Relaxed structures: TiCoSn

Films of TiCoSn were cut with (010) or (100) faces. Each has the bulk's composition, and bare surfaces. Indices refer to the conventional cell of the ordered crystal (Pnma). The in-plane lattice was held at the bulk's, and all atoms relaxed.

TiCoSn (Pnma), relaxed in PBEsol:
{"group": "Pnma", "cell": {"a": 8.238, "b": 4.069, "c": 5.905}, "sites": [["Co", "4c", 0.1135, 0.75, 0.9916], ["Sn", "4c", 0.1131, 0.25, 0.7121], ["Ti", "4c", 0.1433, 0.25, 0.2301]]}

TiCoSn (Pnma), relaxed in r2SCAN+rVV10:
{"group": "Pnma", "cell": {"a": 8.284, "b": 4.083, "c": 5.912}, "sites": [["Co", "4c", 0.1137, 0.75, 0.9928], ["Sn", "4c", 0.1153, 0.25, 0.716], ["Ti", "4c", 0.1415, 0.25, 0.2324]]}

The (010) surface of TiCoSn (Pnma), 8.1 Å film, relaxed in r2SCAN:
24
Lattice="5.93 0 0 0 8.3126 0 0 0 19.104" pbc="T T F"
Sn 1.317 3.238 6.329
Sn 1.648 7.395 6.329
Ti 4.326 3.055 6.627
Ti 4.569 7.212 6.627
Co 0.018 1.023 6.653
Co 2.947 5.18 6.653
Ti 1.37 1.198 8.471
Co 2.927 3.207 8.494
Ti 1.595 5.354 8.471
Co 0.038 7.363 8.494
Sn 4.231 0.966 8.564
Sn 4.664 5.123 8.564
Sn 1.266 3.19 10.54
Sn 1.699 7.346 10.54
Co 5.892 0.949 10.61
Ti 4.335 2.959 10.633
Co 3.003 5.106 10.61
Ti 4.56 7.115 10.633
Ti 1.361 1.101 12.477
Co 2.983 3.133 12.451
Ti 1.604 5.257 12.477
Co 5.912 7.289 12.451
Sn 4.282 0.918 12.775
Sn 4.613 5.074 12.775

The (010) surface of TiCoSn (Pnma), 8.1 Å film, relaxed in PBEsol:
24
Lattice="5.9048 0 0 0 8.2379 0 0 0 19.104" pbc="T T F"
Sn 1.157 3.3 6.408
Sn 1.796 7.419 6.408
Ti 4.176 2.955 6.589
Ti 4.682 7.074 6.589
Co 5.903 1.001 6.674
Co 2.954 5.12 6.674
Sn 4.154 0.89 8.546
Ti 1.311 1.234 8.511
Co 2.883 3.169 8.501
Sn 4.703 5.009 8.546
Ti 1.642 5.353 8.511
Co 0.07 7.287 8.501
Co 5.835 0.95 10.603
Ti 4.263 2.885 10.593
Sn 1.202 3.229 10.558
Co 3.022 5.069 10.603
Ti 4.594 7.004 10.593
Sn 1.751 7.348 10.558
Co 2.951 3.118 12.43
Co 0.002 7.237 12.43
Ti 1.223 1.164 12.515
Ti 1.729 5.283 12.515
Sn 4.109 0.819 12.696
Sn 4.748 4.938 12.696

The (010) surface of TiCoSn (Pnma), 8.1 Å film, relaxed in r2SCAN+rVV10:
24
Lattice="5.9119 0 0 0 8.284 0 0 0 19.104" pbc="T T F"
Sn 1.257 3.254 6.353
Sn 1.699 7.396 6.353
Ti 4.266 3.015 6.602
Ti 4.601 7.157 6.602
Co 0.011 1.008 6.661
Co 2.945 5.15 6.661
Ti 1.349 1.207 8.494
Co 2.907 3.191 8.496
Ti 1.607 5.349 8.494
Co 0.049 7.333 8.496
Sn 4.201 0.94 8.556
Sn 4.667 5.082 8.556
Sn 1.245 3.202 10.548
Sn 1.711 7.344 10.548
Co 5.863 0.951 10.608
Ti 4.305 2.935 10.61
Co 3.005 5.093 10.608
Ti 4.563 7.077 10.61
Co 2.967 3.134 12.443
Co 5.9 7.276 12.443
Ti 1.31 1.127 12.502
Ti 1.645 5.269 12.502
Sn 4.213 0.888 12.751
Sn 4.655 5.03 12.751

The (100) surface of TiCoSn (Pnma), 12.4 Å film, relaxed in r2SCAN:
18
Lattice="4.0973 0 0 0 5.93 0 0 0 23.5994" pbc="T T F"
Sn 1.024 4.269 6.405
Ti 1.024 1.209 6.513
Co 3.073 5.877 6.851
Co 1.024 0.043 8.541
Sn 3.073 1.712 8.623
Ti 3.073 4.577 8.783
Ti 1.024 1.562 10.663
Sn 1.024 4.631 10.804
Co 3.073 3.005 10.87
Co 1.024 2.925 12.73
Sn 3.073 1.299 12.796
Ti 3.073 4.368 12.936
Ti 1.024 1.353 14.816
Sn 1.024 4.218 14.976
Co 3.073 5.887 15.058
Co 1.024 0.053 16.748
Ti 3.073 4.721 17.086
Sn 3.073 1.661 17.195

The (100) surface of TiCoSn (Pnma), 12.4 Å film, relaxed in PBEsol:
18
Lattice="4.0688 0 0 0 5.9048 0 0 0 23.5994" pbc="T T F"
Ti 1.017 1.151 6.514
Sn 1.017 4.17 6.526
Co 3.052 5.824 6.891
Co 1.017 0.067 8.571
Sn 3.052 1.764 8.594
Ti 3.052 4.605 8.863
Ti 1.017 1.584 10.638
Co 3.052 3.008 10.875
Sn 1.017 4.652 10.856
Sn 3.052 1.253 12.743
Co 1.017 2.897 12.725
Ti 3.052 4.32 12.961
Ti 1.017 1.3 14.737
Sn 1.017 4.141 15.005
Co 3.052 5.838 15.029
Co 1.017 0.08 16.708
Sn 3.052 1.734 17.073
Ti 3.052 4.754 17.086

The (100) surface of TiCoSn (Pnma), 12.4 Å film, relaxed in r2SCAN+rVV10:
18
Lattice="4.0829 0 0 0 5.9119 0 0 0 23.5994" pbc="T T F"
Sn 1.021 4.245 6.43
Ti 1.021 1.203 6.514
Co 3.062 5.858 6.863
Co 1.021 0.046 8.551
Sn 3.062 1.716 8.625
Ti 3.062 4.568 8.8
Ti 1.021 1.559 10.66
Sn 1.021 4.623 10.814
Co 3.062 2.998 10.872
Co 1.021 2.914 12.728
Sn 3.062 1.289 12.785
Ti 3.062 4.353 12.939
Ti 1.021 1.344 14.799
Sn 1.021 4.196 14.975
Co 3.062 5.866 15.048
Co 1.021 0.054 16.737
Ti 3.062 4.708 17.085
Sn 3.062 1.667 17.17
